Relaxed structures: PrTiGe

Superlattices of PrTiGe and LaTiGe were built with (100) interfaces. Each has n planes of Pr and then n of La, and n was varied. Each stands free: its atoms and lattice relaxed, so the two kinds of layer share one in-plane lattice. The two pure crystals are given unstrained, in the same structure.

PrTiGe (P4/nmm), spin-polarized, relaxed in PBEsol (VASP):
{"group": "P4/nmm", "origin": 2, "cell": {"a": 4.032, "c": 7.769}, "sites": [["Ge", "2c", 0.25, 0.25, 0.2273], ["Pr", "2c", 0.25, 0.25, 0.6474], ["Ti", "2a", 0.25, 0.75, 0]]}

LaTiGe (P4/nmm), spin-polarized, relaxed in PBEsol (VASP):
{"group": "P4/nmm", "origin": 2, "cell": {"a": 4.118, "c": 7.887}, "sites": [["Ge", "2c", 0.25, 0.25, 0.2175], ["La", "2c", 0.25, 0.25, 0.6483], ["Ti", "2a", 0.25, 0.75, 0]]}
